Relaxed structures: Zn7S2Se2Te3

One point defect at a time was put into Zn7S2Se2Te3: Zn vacancy (site 7 of 7); Se vacancy (site 2 of 2). The perfect cell has 28 atoms. Its lattice was held, and the atoms relaxed.

Zn7S2Se2Te3 (P1), relaxed in PBEsol (GPAW):
28
Lattice="6.727 2.0304 0.0135 0 8.1217 0 -1.1988 -4.0609 12.0481" pbc="T T T"
Zn 1.98 2.031 0.768
Zn 1.98 6.092 0.768
Te 6.145 4.061 1.248
Te 6.145 8.122 1.248
Zn 5.453 2.03 2.665
Zn 5.453 6.091 2.665
Se 3.051 2.03 2.999
Se 3.051 6.091 2.999
Zn 2.563 0 4.311
Zn 2.563 4.061 4.311
Te 0.005 0 4.888
Te 0.005 4.061 4.888
Zn 5.952 0 6.29
Zn 5.952 4.061 6.29
S 3.615 -0.001 6.402
S 3.615 4.06 6.402
Zn 3.014 2.03 7.493
Zn 3.014 6.091 7.493
Se 0.678 -2.03 8.264
Se 0.678 2.031 8.264
Zn 0.202 0.001 9.578
Zn 0.202 4.061 9.578
Te 4.309 2.03 9.753
Te 4.309 6.091 9.753
Zn 3.525 -0.001 11.133
Zn 3.525 4.06 11.133
S 1.271 0.001 11.659
S 1.271 4.061 11.659

A neutral Zn vacancy (site 7 of 7) in Zn7S2Se2Te3 (P1), 28-atom cell, relaxed in PBEsol (GPAW):
27
Lattice="6.727 2.0304 0.0135 0 8.1217 0 -1.1988 -4.0609 12.0481" pbc="T T T"
Zn 1.94 2.111 0.704
Zn 2.012 6.022 0.705
Te 6.033 4.065 0.916
Te 6.156 8.125 1.237
Zn 5.415 2.12 2.542
Zn 5.444 6.006 2.559
Se 3.022 2.043 2.984
Se 3.057 6.079 3.005
Zn 2.591 0.003 4.318
Zn 2.597 4.057 4.365
Te -0.009 0.027 4.792
Te 0 4.037 4.818
Zn 5.969 0.007 6.244
Zn 5.97 4.055 6.304
S 3.63 0.003 6.436
S 3.635 4.052 6.494
Zn 3.055 2.004 7.625
Zn 3.058 6.111 7.61
Se 0.674 -2.018 8.247
Se 0.67 2.017 8.288
Zn 0.148 4.064 9.587
Zn 0.185 -0.003 9.669
Te 4.282 6.268 9.948
Te 4.291 1.84 9.965
Zn 3.526 4.057 11.102
S 1.377 -0.001 11.645
S 1.271 4.064 11.661

A neutral Se vacancy (site 2 of 2) in Zn7S2Se2Te3 (P1), 28-atom cell, relaxed in PBEsol (GPAW):
27
Lattice="6.727 2.0304 0.0135 0 8.1217 0 -1.1988 -4.0609 12.0481" pbc="T T T"
Zn 1.722 6.152 0.355
Zn 1.818 2.157 0.887
Te 5.961 4.341 1.432
Te 6.092 8.122 1.359
Zn 5.534 2.146 2.675
Zn 4.707 6.331 2.917
Se 3.109 1.941 2.988
Zn 2.963 7.699 4.067
Zn 2.462 3.613 4.563
Te 0.271 -0.073 4.799
Te -0.052 4.07 4.792
Zn 6.093 3.987 6.179
Zn 6.043 0.023 6.26
S 3.711 -0.011 6.361
S 3.72 4.023 6.427
Zn 3.077 1.969 7.504
Zn 3.111 6.119 7.488
Se 0.75 -2.012 8.241
Se 0.718 2.042 8.238
Zn 0.205 0.006 9.531
Zn 0.222 4.095 9.535
Te 4.312 2.059 9.793
Te 4.333 6.122 9.799
Zn 3.565 0.028 11.209
Zn 3.532 4.103 11.198
S 1.26 0.029 11.639
S 1.232 4.168 11.668
